Relaxed structures from a DFT study of interstitial Ti in Si2ON2 (Cmc21)

They can include metastable forms and reference structures, such as a clean host or a free molecule. Learned potentials proposed many of the starting structures, and made any amorphous part.

A periodic cell (N32O16Si32Ti, charge -2, atomic moments summing to 1.3 μB), relaxed in r2SCAN:
81
Lattice="8.8846 -5.5009 0 -8.8846 -5.5009 0 0 -5.5009 -9.712" pbc="T T T"
Si 2.888 -7.425 -9.71
O 0.013 -15.425 -9.521
O 4.424 -12.552 -9.545
O -0.018 -9.803 -9.478
O -4.404 -12.827 -9.446
N -2.617 -8.971 -9.067
N 2.376 -14.358 -8.959
N -6.876 -11.651 -8.966
N -1.908 -11.703 -8.978
N 6.935 -11.701 -8.953
N 1.935 -11.637 -8.99
N 2.445 -8.904 -8.95
N -2.425 -14.453 -8.947
Si -4.365 -10.023 -8.908
Si -1.532 -11.857 -7.284
Si 1.575 -11.821 -7.312
Si 2.855 -9.062 -7.294
Si 6.026 -9.082 -7.289
Si -1.568 -6.324 -7.268
Si 1.603 -6.275 -7.293
Si -5.834 -9.061 -7.196
O 0.03 -12.267 -7.126
O 4.439 -9.408 -7.087
O 0.029 -6.615 -7.09
Ti -3.257 -9.22 -6.992
N 2.534 -12.983 -6.59
N 1.909 -10.289 -6.557
N -2.504 -13.075 -6.541
N -1.785 -10.423 -6.461
N -6.925 -10.29 -6.529
N 6.98 -10.281 -6.537
N 2.521 -7.539 -6.544
N -2.492 -7.44 -6.461
O -4.766 -8.976 -5.789
Si -5.767 -7.561 -4.957
Si 1.655 -10.232 -4.857
Si 2.889 -7.408 -4.873
Si 6.042 -7.408 -4.864
Si -1.536 -4.663 -4.866
Si 1.601 -4.64 -4.859
Si -1.472 -10.196 -4.832
Si -2.809 -7.387 -4.823
O 4.465 -7.087 -4.618
O 0.025 -4.336 -4.627
O 0.094 -9.918 -4.506
O -4.332 -6.972 -4.38
N -1.923 -11.691 -4.079
N 2.085 -11.727 -4.15
N -2.375 -8.918 -4.087
N 2.532 -8.923 -4.137
N 6.433 -8.916 -4.117
N -1.852 -6.156 -4.077
N 1.969 -6.167 -4.108
N -6.48 -8.883 -4.035
Si 2.897 -9.064 -2.465
Si -7.234 -6.334 -2.502
Si -2.829 -9.079 -2.45
Si -1.529 -6.32 -2.42
Si 1.605 -6.305 -2.437
Si 7.36 -6.333 -2.429
Si -2.824 -3.564 -2.449
Si 2.881 -3.55 -2.432
O 4.479 -9.353 -2.288
O 0.061 -12.138 -2.227
O -4.416 -9.391 -2.242
O 0.042 -6.636 -2.146
N -1.94 -10.335 -1.671
N 1.982 -10.311 -1.715
N -6.348 -7.551 -1.658
N -2.45 -7.576 -1.672
N 2.517 -7.557 -1.704
N 6.432 -7.563 -1.683
N -1.918 -4.814 -1.689
N 1.969 -4.799 -1.669
Si -2.814 -7.463 -0.003
Si 2.837 -7.395 -0.016
Si -7.286 -4.656 -0.038
Si -1.582 -4.664 -0.005
Si 7.326 -4.71 -0.004
Si 1.554 -4.641 -0.011
Si -2.879 -1.918 -0.012

A periodic cell (N32O16Si32Ti, charge -2, atomic moments summing to 1.3 μB), relaxed in r2SCAN:
81
Lattice="8.8846 -5.5009 0 -8.8846 -5.5009 0 0 -5.5009 -9.712" pbc="T T T"
O -0.004 -9.747 -9.58
O 0.005 -15.299 -9.544
O -4.478 -12.63 -9.496
O 4.463 -12.614 -9.499
N -1.964 -11.667 -9.116
N 1.935 -11.688 -9.106
N -2.452 -14.387 -8.969
N 2.473 -14.409 -8.972
N -6.959 -11.693 -8.973
N 6.949 -11.678 -8.972
N 2.477 -8.961 -8.982
N -2.482 -8.942 -8.982
Ti -0.029 -12.966 -8.931
Si -2.819 -9.159 -7.302
Si 2.819 -9.172 -7.303
Si -5.999 -9.041 -7.283
Si 6.003 -9.026 -7.283
Si -1.588 -6.327 -7.29
Si 1.581 -6.34 -7.29
Si -1.191 -12.004 -7.067
Si 1.189 -12.024 -7.088
O -4.42 -9.425 -7.096
O 4.425 -9.421 -7.108
O -0.005 -6.618 -7.055
N 1.869 -10.375 -6.554
N -2.484 -7.598 -6.558
N 2.474 -7.613 -6.558
N -2.562 -13.051 -6.493
N 2.556 -13.067 -6.495
N -1.866 -10.356 -6.549
N -6.906 -10.332 -6.549
N 6.909 -10.317 -6.548
O -0.001 -12.035 -5.773
Si -1.514 -10.224 -4.882
Si 1.513 -10.239 -4.886
Si -2.833 -7.455 -4.88
Si 2.827 -7.466 -4.881
Si -5.969 -7.422 -4.855
Si 5.963 -7.411 -4.852
Si -1.575 -4.658 -4.883
Si 1.575 -4.669 -4.885
O 0.001 -4.333 -4.653
O -4.391 -7.122 -4.572
O 4.383 -7.121 -4.571
O 0.002 -9.77 -4.445
N -2.053 -11.658 -4.06
N 2.042 -11.674 -4.061
N -2.486 -8.963 -4.137
N 2.489 -8.977 -4.14
N -6.373 -8.944 -4.12
N 6.377 -8.93 -4.119
N -1.904 -6.193 -4.144
N 1.894 -6.206 -4.144
Si -2.887 -9.091 -2.48
Si 2.883 -9.101 -2.48
Si -1.577 -6.336 -2.458
Si 1.568 -6.347 -2.459
Si -2.856 -3.578 -2.456
Si 2.852 -3.591 -2.455
Si -7.299 -6.332 -2.441
Si 7.292 -6.321 -2.44
O -0.005 -12.114 -2.221
O -4.459 -9.423 -2.206
O 4.457 -9.421 -2.207
O -0.005 -6.718 -2.155
N -1.904 -4.8 -1.754
N -1.972 -10.317 -1.674
N 1.975 -10.331 -1.675
N -6.416 -7.594 -1.677
N -2.542 -7.575 -1.74
N 2.528 -7.587 -1.737
N 6.402 -7.578 -1.677
N 1.904 -4.817 -1.749
Si -2.894 -7.377 -0.05
Si 2.881 -7.39 -0.047
Si -7.279 -4.678 -0.016
Si -1.565 -4.683 -0.05
Si 1.553 -4.698 -0.047
Si 7.285 -4.668 -0.018
Si 2.841 -1.96 -0.006
Si -2.853 -1.943 -0.007

A periodic cell (N32O16Si32Ti, charge -2), relaxed in r2SCAN:
81
Lattice="8.8846 -5.5009 0 -8.8846 -5.5009 0 0 -5.5009 -9.712" pbc="T T T"
Si -7.292 -10.102 -9.709
Si 2.91 -7.383 -9.705
O -0.013 -15.496 -9.53
O -4.375 -12.836 -9.464
O 4.411 -12.573 -9.548
O -0.016 -9.773 -9.489
N -2.428 -14.483 -8.954
N -1.819 -11.755 -9.005
N 6.914 -11.744 -8.955
N -6.849 -11.613 -8.958
N 1.977 -11.577 -8.963
N -2.626 -9.021 -9.043
N 2.235 -14.257 -8.902
Si -4.259 -10.098 -8.908
N 2.442 -8.856 -8.943
Si -1.485 -11.878 -7.294
Si 1.627 -11.812 -7.291
Si 6.038 -9.098 -7.295
Si 2.862 -9.03 -7.289
Si -1.578 -6.358 -7.278
Si 1.59 -6.257 -7.298
Si -5.807 -9.048 -7.231
O 0.087 -12.273 -7.097
O 4.443 -9.389 -7.082
O 0.022 -6.648 -7.101
Ti -3.262 -9.297 -6.974
N -6.968 -10.253 -6.564
N -2.454 -13.1 -6.548
N 2.617 -12.968 -6.535
N -1.751 -10.453 -6.46
N 1.924 -10.263 -6.533
N 6.975 -10.313 -6.545
N -2.512 -7.485 -6.488
N 2.528 -7.508 -6.538
O -4.709 -9.334 -5.882
Si -5.921 -7.404 -4.861
Si 2.917 -7.364 -4.874
Si 6.075 -7.43 -4.876
Si -1.538 -4.69 -4.877
Si 1.611 -4.608 -4.888
Si -1.475 -10.215 -4.828
Si 1.627 -10.142 -4.848
Si -2.836 -7.419 -4.845
O 4.502 -7.098 -4.636
O 0.024 -4.376 -4.621
O 0.071 -9.855 -4.495
O -4.382 -7.062 -4.438
N -1.892 -11.719 -4.077
N 2.035 -11.631 -4.097
N -2.412 -8.947 -4.105
N 2.512 -8.861 -4.123
N 6.448 -8.937 -4.122
N -6.498 -8.825 -4.053
N -1.896 -6.182 -4.093
N 2.029 -6.107 -4.107
Si -2.849 -9.098 -2.459
Si 2.891 -9.023 -2.452
Si -2.829 -3.59 -2.457
Si 7.34 -6.356 -2.415
Si -7.265 -6.268 -2.436
Si -1.53 -6.34 -2.439
Si 1.619 -6.264 -2.446
Si 2.864 -3.51 -2.436
O -4.441 -9.372 -2.25
O 4.468 -9.359 -2.338
O 0.046 -12.124 -2.184
O 0.053 -6.626 -2.208
N -1.982 -10.362 -1.672
N 1.961 -10.249 -1.686
N -2.432 -7.605 -1.687
N 6.427 -7.599 -1.674
N -6.344 -7.502 -1.659
N 2.523 -7.514 -1.698
N -1.921 -4.84 -1.697
N 1.95 -4.754 -1.67
Si -2.783 -7.486 -0.012
Si 2.814 -7.377 0
Si 7.302 -4.752 -0.007
Si -1.566 -4.694 -0.013
Si 1.562 -4.601 -0.001
Si -2.906 -1.965 0

A periodic cell (N32O16Si32Ti, atomic moments summing to 1.6 μB), relaxed in r2SCAN:
81
Lattice="8.8846 -5.5009 0 -8.8846 -5.5009 0 0 -5.5009 -9.712" pbc="T T T"
O -4.437 -12.623 -9.493
O 4.438 -12.626 -9.498
O -0.01 -9.869 -9.463
O -0.011 -15.263 -9.348
N -2.512 -14.474 -8.979
N 2.49 -14.442 -8.974
N -1.928 -11.721 -8.968
N 1.935 -11.69 -8.969
N -2.505 -8.956 -8.961
N 2.484 -8.924 -8.961
N -6.885 -11.651 -8.928
N 6.885 -11.682 -8.929
Si -1.579 -11.856 -7.295
Si 1.585 -11.828 -7.297
Si -6.014 -9.088 -7.312
Si -2.874 -9.103 -7.295
Si 2.864 -9.071 -7.297
Si 6.005 -9.111 -7.313
Si -1.583 -6.35 -7.292
Si 1.576 -6.325 -7.291
O 0.006 -12.188 -6.955
O -4.448 -9.421 -7.036
O 4.431 -9.411 -7.039
O -0.001 -6.642 -7.043
N 1.938 -10.314 -6.55
N -2.499 -13.104 -6.538
N 2.518 -13.07 -6.545
N -6.947 -10.312 -6.523
N -1.953 -10.35 -6.543
N 6.918 -10.346 -6.523
N -2.487 -7.603 -6.524
N 2.494 -7.568 -6.524
Si -1.57 -10.201 -4.868
Si 1.577 -10.164 -4.872
Si -2.851 -7.468 -4.856
Si -5.981 -7.39 -4.873
Si 2.864 -7.429 -4.855
Si 5.992 -7.425 -4.865
Si -1.619 -4.712 -4.863
Si 1.579 -4.688 -4.867
O -0.001 -9.836 -4.653
O -4.42 -7.108 -4.588
O 4.436 -7.071 -4.598
O -0.023 -4.255 -4.612
Ti 0.063 -12.97 -4.273
N -1.824 -11.766 -4.152
N 1.869 -11.712 -4.157
N -2.512 -8.987 -4.112
N -6.502 -8.869 -4.099
N 2.509 -8.945 -4.11
N 6.41 -8.932 -4.101
N -1.921 -6.218 -4.105
N 1.924 -6.181 -4.104
Si -2.866 -9.146 -2.429
Si 2.843 -9.121 -2.423
Si -1.581 -6.362 -2.418
Si 1.569 -6.335 -2.418
Si -2.869 -3.574 -2.411
Si 2.834 -3.54 -2.415
Si -7.654 -6.41 -2.268
Si 7.639 -6.436 -2.281
O -4.472 -9.396 -2.25
O 4.436 -9.402 -2.204
O -0.003 -6.661 -2.186
N -1.905 -10.36 -1.703
N 1.869 -10.328 -1.7
N -6.443 -7.559 -1.663
N -2.497 -7.613 -1.688
N 2.491 -7.582 -1.689
N 6.441 -7.594 -1.668
N -1.961 -4.849 -1.678
N 1.932 -4.817 -1.68
O -0.014 -0.98 -1.087
Si -2.868 -7.464 -0.015
Si 2.864 -7.439 -0.016
Si -7.365 -4.682 -0.014
Si -1.58 -4.693 -0.005
Si 1.565 -4.667 -0.004
Si 7.35 -4.712 -0.02
Si -2.864 -1.933 -0.011
Si 2.861 -1.906 -0.008

A periodic cell (N32O16Si32Ti, charge -4), relaxed in r2SCAN:
81
Lattice="8.8846 -5.5009 0 -8.8846 -5.5009 0 0 -5.5009 -9.712" pbc="T T T"
Si 2.792 -12.896 -9.684
Si -2.869 -12.604 -9.671
Si 7.277 -10.154 -9.695
Si -7.275 -10.117 -9.696
Si 1.475 -10.124 -9.685
Si 2.837 -7.416 -9.676
O -0.013 -15.473 -9.547
O 4.383 -12.545 -9.549
O -0.074 -9.705 -9.537
O -4.479 -13.032 -9.377
Si -4.139 -10.452 -9.239
N -2.704 -9.058 -9.137
N -2.442 -14.366 -8.977
N -1.385 -11.868 -8.957
N -6.972 -11.668 -8.953
N 6.886 -11.709 -8.969
N 2.241 -14.275 -8.885
N 1.915 -11.607 -8.927
N 2.353 -8.892 -8.908
Si -1.348 -11.88 -7.254
Si -5.714 -9.086 -7.272
Si 2.855 -9.034 -7.286
Si 6.041 -9.031 -7.346
Si -1.63 -6.338 -7.288
Si 1.547 -6.258 -7.282
Si 1.67 -11.852 -7.228
Ti -3.304 -9.337 -7.074
O 4.444 -9.334 -7.071
O -0.028 -6.612 -7.043
O 0.175 -12.309 -6.804
N -6.933 -10.262 -6.57
N 6.935 -10.286 -6.567
N -2.416 -13.066 -6.546
N 2.686 -13.004 -6.515
N -1.702 -10.427 -6.485
N 1.974 -10.288 -6.503
N -2.549 -7.502 -6.52
N 2.477 -7.523 -6.526
O -4.613 -9.446 -5.821
Si -2.838 -7.433 -4.872
Si 2.91 -7.377 -4.875
Si 6.087 -7.401 -4.891
Si -1.542 -4.668 -4.909
Si 1.631 -4.618 -4.904
Si -1.485 -10.18 -4.848
Si 1.635 -10.159 -4.831
Si -5.91 -7.432 -4.845
O 4.497 -7.12 -4.666
O 0.036 -4.386 -4.672
O 0.078 -9.865 -4.492
O -4.376 -7.079 -4.421
N -1.929 -11.666 -4.073
N 2.046 -11.649 -4.082
N -2.371 -8.903 -4.067
N 2.513 -8.869 -4.105
N 6.481 -8.899 -4.133
N -1.905 -6.165 -4.146
N 2.042 -6.111 -4.099
N -6.499 -8.846 -4.036
Si -1.54 -6.315 -2.483
Si -2.782 -3.563 -2.462
O 4.5 -9.338 -2.381
Si -2.848 -9.011 -2.413
Si 2.912 -9.038 -2.432
Si -7.283 -6.275 -2.428
Si 1.611 -6.288 -2.443
Si 7.309 -6.293 -2.41
Si 2.85 -3.531 -2.41
O -4.446 -9.353 -2.251
O 0.045 -6.672 -2.28
O 0.017 -12.098 -2.208
N -1.807 -4.787 -1.772
N -1.984 -10.3 -1.66
N 1.95 -10.257 -1.693
N -2.489 -7.498 -1.675
N 2.512 -7.531 -1.68
N 6.396 -7.545 -1.69
N -6.395 -7.528 -1.641
N 1.941 -4.788 -1.644
Si -1.633 -4.796 -0.007
Si -2.934 -1.968 -0.007

A periodic cell (N32O16Si32Ti, charge -4, atomic moments summing to 1.3 μB), relaxed in r2SCAN:
81
Lattice="8.8846 -5.5009 0 -8.8846 -5.5009 0 0 -5.5009 -9.712" pbc="T T T"
Si 2.79 -12.903 -9.674
Si -2.892 -12.61 -9.665
Si -7.264 -10.126 -9.698
Si 1.497 -10.127 -9.689
Si 7.282 -10.147 -9.689
Si 2.833 -7.437 -9.678
O -0.045 -9.673 -9.552
O -0.002 -15.491 -9.55
O 4.381 -12.557 -9.534
O -4.487 -13.083 -9.378
Si -4.182 -10.446 -9.261
N -2.687 -9.055 -9.174
N -2.414 -14.348 -8.961
N -1.44 -11.807 -8.968
N -6.939 -11.667 -8.95
N 6.875 -11.695 -8.959
N 2.229 -14.277 -8.86
N 1.916 -11.609 -8.93
N 2.349 -8.898 -8.896
Si 2.858 -9.04 -7.276
Si 6.05 -9.013 -7.334
Si -1.637 -6.346 -7.274
Si 1.538 -6.275 -7.286
Si 1.662 -11.857 -7.233
Si -1.354 -11.838 -7.25
Ti -3.297 -9.42 -7.169
Si -5.776 -9.117 -7.243
O 4.451 -9.327 -7.063
O -0.029 -6.631 -7.073
O 0.166 -12.331 -6.855
N -6.994 -10.275 -6.562
N 6.941 -10.278 -6.56
N -2.42 -13.033 -6.543
N 2.674 -13.013 -6.518
N -1.589 -10.364 -6.475
N 1.971 -10.297 -6.494
N -2.516 -7.52 -6.506
N 2.477 -7.527 -6.52
O -4.679 -9.484 -5.945
Si -2.827 -7.438 -4.882
Si 2.917 -7.381 -4.871
Si 6.091 -7.379 -4.885
Si -1.552 -4.664 -4.899
Si 1.609 -4.632 -4.889
Si 1.642 -10.16 -4.819
Si -1.451 -10.149 -4.838
Si -5.912 -7.436 -4.848
O 4.5 -7.105 -4.657
O 0.024 -4.394 -4.629
O 0.104 -9.859 -4.411
O -4.376 -7.116 -4.436
N 2.05 -11.658 -4.08
N -1.925 -11.644 -4.075
N -2.368 -8.898 -4.06
N 2.532 -8.874 -4.105
N 6.489 -8.88 -4.133
N -1.929 -6.152 -4.13
N 2.038 -6.124 -4.095
N -6.487 -8.862 -4.047
Si -1.549 -6.313 -2.475
Si -2.783 -3.547 -2.466
O 4.505 -9.336 -2.394
Si -2.848 -9.003 -2.409
Si 2.916 -9.044 -2.431
Si -7.288 -6.282 -2.428
Si 1.608 -6.298 -2.439
Si 7.308 -6.277 -2.412
Si 2.854 -3.537 -2.416
O -4.444 -9.355 -2.253
O 0.039 -6.667 -2.273
O 0.013 -12.101 -2.205
N -1.82 -4.781 -1.767
N -1.985 -10.289 -1.653
N 1.952 -10.263 -1.697
N -2.498 -7.491 -1.667
N 2.506 -7.543 -1.669
N 6.393 -7.531 -1.693
N -6.405 -7.539 -1.642
N 1.951 -4.796 -1.647
Si -1.583 -4.747 -0.029
Si -2.93 -1.95 -0.009

A periodic cell (N32O16Si32Ti, charge -3, atomic moments summing to 0.8 μB), relaxed in r2SCAN:
81
Lattice="8.8846 -5.5009 0 -8.8846 -5.5009 0 0 -5.5009 -9.712" pbc="T T T"
Si 2.822 -12.92 -9.705
Si -2.896 -7.458 -9.707
Si 2.9 -7.401 -9.707
O -0.012 -15.507 -9.561
O 4.412 -12.559 -9.55
O -4.385 -12.826 -9.486
O 0.011 -9.797 -9.502
N -2.424 -14.454 -8.953
N -1.844 -11.72 -9.007
N -6.873 -11.641 -8.959
N 1.964 -11.611 -8.977
N -2.542 -8.96 -9.028
N 2.193 -14.286 -8.911
N 6.897 -11.706 -8.95
Si -4.334 -10.096 -8.882
N 2.466 -8.886 -8.946
Si -1.535 -11.835 -7.295
Si 1.582 -11.815 -7.308
Si 2.863 -9.052 -7.288
Si 6.042 -9.081 -7.292
Si -1.579 -6.337 -7.275
Si 1.599 -6.262 -7.288
Si -5.838 -9.052 -7.24
O 0.033 -12.237 -7.116
O 4.45 -9.398 -7.077
O 0.023 -6.632 -7.106
Ti -3.316 -9.255 -6.974
N 2.539 -12.975 -6.581
N 1.917 -10.278 -6.552
N -2.482 -13.077 -6.549
N -1.792 -10.42 -6.457
N -6.951 -10.276 -6.526
N 7 -10.279 -6.543
N 2.519 -7.531 -6.54
N -2.511 -7.434 -6.466
O -4.795 -8.984 -5.752
Si -5.762 -7.583 -4.96
Si 1.651 -10.228 -4.852
Si 2.894 -7.405 -4.871
Si 6.057 -7.412 -4.875
Si -1.529 -4.669 -4.869
Si 1.607 -4.637 -4.86
Si -1.477 -10.197 -4.84
Si -2.811 -7.392 -4.833
O 4.476 -7.109 -4.629
O 0.029 -4.358 -4.602
O 0.088 -9.917 -4.508
O -4.332 -6.976 -4.369
N -1.927 -11.691 -4.078
N 2.084 -11.719 -4.143
N -2.373 -8.918 -4.086
N 2.514 -8.911 -4.133
N 6.455 -8.914 -4.121
N -1.852 -6.162 -4.082
N 1.995 -6.157 -4.099
N -6.51 -8.871 -4.019
Si -2.832 -9.076 -2.454
Si 2.902 -9.07 -2.461
Si -7.247 -6.319 -2.498
Si -2.822 -3.575 -2.452
O 4.483 -9.384 -2.367
Si -1.514 -6.316 -2.426
Si 1.63 -6.305 -2.43
Si 7.34 -6.342 -2.426
Si 2.872 -3.534 -2.427
O 0.046 -12.135 -2.228
O -4.422 -9.361 -2.246
O 0.06 -6.633 -2.162
N -1.971 -10.346 -1.675
N 1.969 -10.301 -1.712
N -2.426 -7.581 -1.682
N 2.532 -7.562 -1.698
N 6.409 -7.57 -1.684
N -1.898 -4.813 -1.693
N 1.989 -4.799 -1.663
N -6.365 -7.54 -1.65
Si -2.79 -7.456 -0.012
Si -1.562 -4.652 -0.002
Si 7.3 -4.732 -0.009
Si -7.29 -4.635 -0.025
Si 1.581 -4.632 -0.005

A periodic cell (N64O32Si64Ti, charge +2, atomic moments summing to 1.7 μB), relaxed in r2SCAN:
161
Lattice="-8.8846 0 9.712 8.8846 0 9.712 -8.8846 11.0019 0" pbc="T T T"
N -2.352 2.137 0.776
N -6.385 7.568 0.763
Si -2.846 1.93 2.444
Si -6.016 7.42 2.437
Si -7.312 10.17 2.442
Si -1.626 4.703 2.462
O -4.442 7.087 2.684
O -8.885 9.848 2.663
N -1.922 0.693 3.186
N 1.923 0.693 3.186
N -2.505 3.448 3.199
N -6.945 6.181 3.189
N -6.379 8.938 3.186
Si -1.568 0.829 4.87
Si 1.568 0.828 4.87
Si -6.025 3.58 4.853
Si -2.886 3.587 4.884
Si -7.318 6.335 4.858
Si -1.574 6.343 4.876
Si -11.756 9.082 4.863
Si -6.013 9.081 4.862
O 0 1.169 5.116
O -4.456 3.92 5.114
O -8.884 6.67 5.119
O -4.444 9.412 5.11
N -6.379 2.066 5.605
N -2.504 2.072 5.613
N 2.504 2.071 5.612
N -6.979 4.807 5.614
N -1.942 4.826 5.612
N -6.378 7.565 5.612
N -2.507 7.574 5.617
N -10.822 10.319 5.614
N -6.947 10.318 5.614
Si -5.992 1.913 7.263
Si -2.857 1.921 7.291
Si 2.857 1.921 7.291
Si -7.315 4.67 7.285
Si -1.569 4.677 7.29
Si 1.569 4.676 7.29
Si -11.761 7.429 7.281
Si -6.008 7.428 7.281
Si -2.873 7.42 7.292
Si -10.453 10.168 7.288
Si -7.317 10.168 7.288
Si -1.576 10.162 7.273
O -4.431 1.6 7.543
O 4.431 1.6 7.543
O 0 4.343 7.527
O -4.443 7.087 7.543
O -8.885 9.833 7.536
O -8.885 4.286 7.675
N -6.91 0.672 8.028
N -1.933 0.68 8.039
N 1.933 0.68 8.039
N -6.374 3.428 8.031
N -2.501 3.437 8.04
N 2.501 3.437 8.04
N -10.817 6.183 8.032
N -6.952 6.182 8.032
N -1.938 6.185 8.041
N 1.939 6.184 8.041
N -11.389 8.932 8.043
N -6.38 8.931 8.043
N -2.498 8.931 8.044
Si -7.277 0.789 9.679
Si -1.567 0.822 9.713
Si 1.567 0.822 9.713
Si 7.277 0.789 9.679
Si -5.976 3.585 9.684
Si -2.847 3.579 9.716
Si 2.847 3.578 9.715
Si -1.568 6.334 9.715
Si 1.568 6.333 9.715
Si -10.455 6.365 9.694
Si -7.314 6.365 9.693
Si -14.898 9.067 9.715
Si -11.764 9.085 9.713
Si -6.006 9.084 9.713
Si -2.871 9.067 9.715
O -8.884 1.217 9.855
O 0 1.152 9.97
O -4.435 3.901 9.987
O 4.435 3.9 9.987
O -8.884 6.66 9.971
O 0 6.665 9.962
O -13.333 9.412 9.968
O -4.436 9.411 9.969
Ti -8.886 3.355 10.254
N -10.749 4.782 10.434
N -7.021 4.781 10.435
N -6.53 2.135 10.487
N -2.497 2.066 10.459
N 2.497 2.066 10.459
N -1.937 4.823 10.469
N 1.937 4.822 10.469
N -11.4 7.558 10.467
N -6.369 7.557 10.468
N -2.499 7.568 10.475
N -15.832 10.322 10.471
N -10.827 10.314 10.466
N -6.942 10.313 10.466
N -1.938 10.323 10.471
Si -2.875 1.924 12.129
Si 2.876 1.924 12.129
Si -1.569 4.672 12.143
Si 1.569 4.671 12.143
Si -11.766 7.443 12.146
Si -6.004 7.442 12.146
Si -2.869 7.421 12.149
Si -10.457 10.178 12.14
Si -7.312 10.178 12.14
Si -6.038 1.929 12.156
O -8.885 4.281 12.231
Si -7.259 4.702 12.174
Si -1.573 10.171 12.154
O -4.465 1.606 12.318
O 4.466 1.606 12.317
O 0 4.341 12.395
O -4.443 7.087 12.396
O -8.885 9.859 12.393
N -1.96 0.684 12.893
N 1.961 0.683 12.893
N -6.38 3.447 12.911
N -2.509 3.433 12.89
N 2.509 3.432 12.89
N -10.814 6.201 12.897
N -6.955 6.2 12.897
N -1.939 6.181 12.901
N -11.388 8.939 12.897
N -6.382 8.939 12.897
N -2.506 8.938 12.898
Si -1.57 0.828 14.561
Si 1.571 0.828 14.561
Si -5.999 3.586 14.596
Si -2.859 3.581 14.564
Si -7.31 6.343 14.588
Si -1.565 6.335 14.57
Si -11.76 9.085 14.571
Si -6.009 9.084 14.571
O 0 1.159 14.808
O -4.429 3.92 14.825
O -8.884 6.657 14.809
O -4.441 9.412 14.822
N -2.505 2.067 15.317
N -6.943 4.825 15.324
N -1.905 4.808 15.327
N -6.377 7.573 15.329
N -2.505 7.566 15.324
N -10.822 10.319 15.318
N -6.947 10.318 15.318
Si -2.893 1.914 16.975
Si -1.57 4.67 16.998
Si -6.011 7.42 17.004
Si -7.309 10.162 16.985
O -4.441 7.087 17.255
O -8.885 9.877 17.258
N -1.974 0.674 17.74
N -2.512 3.428 17.743
N -6.387 8.931 17.755
Si -2.909 3.585 19.396
